Relaxed structures: GaAlO3

Films of GaAlO3 with (100) faces were cut to different thicknesses. Each has the bulk's composition, and bare surfaces. Indices refer to the conventional cell of the ordered crystal (C2/m). The in-plane lattice was held at the bulk's, and all atoms relaxed.

The (100) surface of GaAlO3 (C2/m), 5.8 Å film, relaxed in LDA (VASP):
10
Lattice="2.9391 0 0 0 5.6834 0 0 0 17.0359" pbc="T T F"
O 1.47 1.697 6.524
O 1.47 4.064 6.524
Al 0 2.88 6.818
Ga 1.47 0.039 7.316
O 0 0.038 8.409
O 0 2.88 8.627
Ga 1.47 2.88 9.72
Al 0 0.038 10.218
O 1.47 1.222 10.512
O 1.47 4.538 10.512

The (100) surface of GaAlO3 (C2/m), 11.5 Å film, relaxed in LDA (VASP):
20
Lattice="2.9391 0 0 0 5.6834 0 0 0 22.8105" pbc="T T F"
O 1.47 1.685 6.548
O 1.47 4.074 6.532
Al 0 2.882 6.797
Ga 1.47 0.034 7.384
O 0 0.026 8.49
O 0 2.902 8.596
Ga 1.47 2.865 9.661
Al 0 0.092 10.342
O 1.47 1.253 10.484
O 1.47 4.487 10.534
O 0 3.125 12.327
O 0 5.574 12.277
Al 1.47 4.286 12.468
Ga 0 1.513 13.15
O 1.47 1.476 14.215
O 1.47 4.352 14.32
Ga 0 4.344 15.427
Al 1.47 1.496 16.013
O 0 0.304 16.278
O 0 2.692 16.262

The (100) surface of GaAlO3 (C2/m), 17.3 Å film, relaxed in LDA (VASP):
30
Lattice="2.9391 0 0 0 5.6834 0 0 0 28.5852" pbc="T T F"
O 1.47 1.681 6.546
O 1.47 4.071 6.526
Al 0 2.879 6.79
Ga 1.47 0.029 7.384
O 0 0.019 8.49
O 0 2.905 8.588
Ga 1.47 2.864 9.65
Al 0 0.102 10.346
O 1.47 1.251 10.467
O 1.47 4.48 10.539
O 0 5.583 12.28
O 0 3.104 12.356
Al 1.47 4.276 12.451
Ga 0 1.5 13.219
O 1.47 1.46 14.297
O 1.47 4.377 14.288
Ga 0 4.337 15.367
Al 1.47 1.561 16.134
O 0 2.732 16.229
O 0 0.254 16.305
O 1.47 1.357 18.046
O 1.47 4.586 18.118
Al 0 0.052 18.239
Ga 1.47 2.973 18.935
O 0 2.932 19.997
O 0 0.135 20.095
Ga 1.47 0.125 21.202
Al 0 2.958 21.795
O 1.47 4.156 22.039
O 1.47 1.766 22.059
